Relaxed structures: GeSiO4

In GeSiO4, every Ge atom was replaced by C, Ti, Zr or Sn. Each began in the structure of GeSiO4, and the atoms and the lattice relaxed within its symmetry.

ZrSiO4 (F-43m), held on the lattice of GeSiO4, relaxed in PBEsol (VASP):
{"group": "F-43m", "cell": {"a": 7.684}, "sites": [["O", "16e", 0.1357, 0.1357, 0.6357], ["Si", "4d", 0.25, 0.25, 0.75], ["Zr", "4b", 0, 0, 0.5]]}
